Relaxed structures: K2SiF6

One point defect at a time was put into K2SiF6: F vacancy; H interstitial. The perfect cell has 36 atoms. Its lattice was held, and the atoms relaxed.

K2SiF6 (Fm-3m), relaxed in LDA (CP2K):
{"group": "Fm-3m", "cell": {"a": 7.812}, "sites": [["F", "24e", 0, 0, 0.2163], ["K", "8c", 0.25, 0.25, 0.25], ["Si", "4a", 0, 0, 0]]}

A neutral F vacancy in K2SiF6 (Fm-3m), 36-atom cell, spin-polarized, relaxed in PBEsol (our DFT code):
{"group": "P4mm", "cell": {"a": 8.089, "c": 8.089}, "sites": [["F", "1a", 0, 0, 0.2079], ["F", "1a", 0, 0, 0.7865], ["F", "1b", 0.5, 0.5, 0.7966], ["F", "2c", 0, 0.5, 0.2884], ["F", "2c", 0, 0.5, 0.7093], ["F", "4e", 0, 0.2105, 0.9973], ["F", "4e", 0, 0.2894, 0.4989], ["F", "4f", 0.2109, 0.5, 0.4987], ["F", "4f", 0.2859, 0.5, 0.0066], ["K", "4d", 0.2471, 0.2471, 0.2483], ["K", "4d", 0.2509, 0.2509, 0.7506], ["Si", "1a", 0, 0, 0.9967], ["Si", "1b", 0.5, 0.5, 0.0073], ["Si", "2c", 0, 0.5, 0.4987]]}

A neutral F vacancy in K2SiF6 (Fm-3m), 36-atom cell, spin-polarized, relaxed in LDA (CP2K):
{"group": "P4mm", "cell": {"a": 7.812, "c": 7.812}, "sites": [["F", "1a", 0, 0, 0.2123], ["F", "1a", 0, 0, 0.7797], ["F", "1b", 0.5, 0.5, 0.7912], ["F", "2c", 0, 0.5, 0.2834], ["F", "2c", 0, 0.5, 0.7156], ["F", "4e", 0, 0.2161, 0.9963], ["F", "4e", 0, 0.2838, 0.4996], ["F", "4f", 0.2167, 0.5, 0.4993], ["F", "4f", 0.2798, 0.5, 0.0063], ["K", "4d", 0.2466, 0.2466, 0.2486], ["K", "4d", 0.2517, 0.2517, 0.7511], ["Si", "1a", 0, 0, 0.9953], ["Si", "1b", 0.5, 0.5, 0.009], ["Si", "2c", 0, 0.5, 0.4995]]}

A neutral H interstitial in K2SiF6 (Fm-3m), 36-atom cell, spin-polarized, relaxed in PBEsol (our DFT code):
{"group": "Pm-3m", "cell": {"a": 8.089}, "sites": [["F", "6e", 0, 0, 0.2106], ["F", "6f", 0.2098, 0.5, 0.5], ["F", "12h", 0, 0.2892, 0.5], ["H", "1b", 0.5, 0.5, 0.5], ["K", "8g", 0.2498, 0.2498, 0.2498], ["Si", "1a", 0, 0, 0], ["Si", "3c", 0, 0.5, 0.5]]}

A neutral H interstitial in K2SiF6 (Fm-3m), 36-atom cell, spin-polarized, relaxed in LDA (CP2K):
{"group": "Pm-3m", "cell": {"a": 7.812}, "sites": [["F", "6e", 0, 0, 0.2163], ["F", "6f", 0.2154, 0.5, 0.5], ["F", "12h", 0, 0.2836, 0.5], ["H", "1b", 0.5, 0.5, 0.5], ["K", "8g", 0.2498, 0.2498, 0.2498], ["Si", "1a", 0, 0, 0], ["Si", "3c", 0, 0.5, 0.5]]}
